Relaxed structures: Ba2ZrO4

In Ba2ZrO4, one Zr atom in 5 was replaced by Ca or Pb. All runs used one cell of 35 atoms, in which the atoms and the lattice relaxed.

Ca substituting for Zr in Ba2ZrO4 (I4/mmm), 1 in 5, spin-polarized, relaxed in r2SCAN:
{"group": "I4/m", "cell": {"a": 9.495, "c": 13.394}, "sites": [["Ba", "4e", 0, 0, 0.3565], ["Ba", "16i", 0.0978, 0.2972, 0.145], ["Ca", "2a", 0, 0, 0], ["O", "4c", 0, 0.5, 0], ["O", "4e", 0, 0, 0.1713], ["O", "8h", 0.1017, 0.8028, 0.5], ["O", "8h", 0.1055, 0.7891, 0], ["O", "16i", 0.0937, 0.3005, 0.3416], ["Zr", "8h", 0.0984, 0.2999, 0.5]]}

Ca substituting for Zr in Ba2ZrO4 (I4/mmm), 1 in 5, spin-polarized, relaxed in PBEsol:
{"group": "I4/m", "cell": {"a": 9.435, "c": 13.233}, "sites": [["Ba", "4e", 0, 0, 0.3566], ["Ba", "16i", 0.0977, 0.7039, 0.1448], ["Ca", "2a", 0, 0, 0], ["O", "4c", 0, 0.5, 0], ["O", "4e", 0, 0, 0.1722], ["O", "8h", 0.1018, 0.1975, 0.5], ["O", "8h", 0.1053, 0.2104, 0], ["O", "16i", 0.0943, 0.6999, 0.3405], ["Zr", "8h", 0.0978, 0.6999, 0.5]]}

Ca substituting for Zr in Ba2ZrO4 (I4/mmm), 1 in 5, spin-polarized, relaxed in r2SCAN+rVV10:
{"group": "I4/m", "cell": {"a": 9.457, "c": 13.343}, "sites": [["Ba", "4e", 0, 0, 0.3564], ["Ba", "16i", 0.098, 0.2968, 0.145], ["Ca", "2a", 0, 0, 0], ["O", "4c", 0, 0.5, 0], ["O", "4e", 0, 0, 0.1712], ["O", "8h", 0.1016, 0.8027, 0.5], ["O", "8h", 0.1054, 0.7895, 0], ["O", "16i", 0.0941, 0.3003, 0.3412], ["Zr", "8h", 0.0983, 0.3, 0.5]]}

Pb substituting for Zr in Ba2ZrO4 (I4/mmm), 1 in 5, relaxed in r2SCAN:
{"group": "I4/m", "cell": {"a": 9.431, "c": 13.443}, "sites": [["Ba", "4e", 0, 0, 0.353], ["Ba", "16i", 0.1, 0.6989, 0.1471], ["O", "4c", 0, 0.5, 0], ["O", "4e", 0, 0, 0.1608], ["O", "8h", 0.1003, 0.1987, 0.5], ["O", "8h", 0.1032, 0.2054, 0], ["O", "16i", 0.0958, 0.7004, 0.3423], ["Pb", "2a", 0, 0, 0], ["Zr", "8h", 0.0978, 0.7007, 0.5]]}

Pb substituting for Zr in Ba2ZrO4 (I4/mmm), 1 in 5, relaxed in PBEsol:
{"group": "I4/m", "cell": {"a": 9.382, "c": 13.292}, "sites": [["Ba", "4e", 0, 0, 0.3532], ["Ba", "16i", 0.0999, 0.6984, 0.1467], ["O", "4c", 0, 0.5, 0], ["O", "4e", 0, 0, 0.1626], ["O", "8h", 0.1004, 0.1985, 0.5], ["O", "8h", 0.1036, 0.206, 0], ["O", "16i", 0.0946, 0.7002, 0.3412], ["Pb", "2a", 0, 0, 0], ["Zr", "8h", 0.0975, 0.7008, 0.5]]}

Pb substituting for Zr in Ba2ZrO4 (I4/mmm), 1 in 5, relaxed in r2SCAN+rVV10:
{"group": "I4/m", "cell": {"a": 9.394, "c": 13.399}, "sites": [["Ba", "4e", 0, 0, 0.3529], ["Ba", "16i", 0.1, 0.6992, 0.1472], ["O", "4c", 0, 0.5, 0], ["O", "4e", 0, 0, 0.1613], ["O", "8h", 0.1003, 0.1987, 0.5], ["O", "8h", 0.103, 0.2052, 0], ["O", "16i", 0.0961, 0.7004, 0.3419], ["Pb", "2a", 0, 0, 0], ["Zr", "8h", 0.0978, 0.7006, 0.5]]}
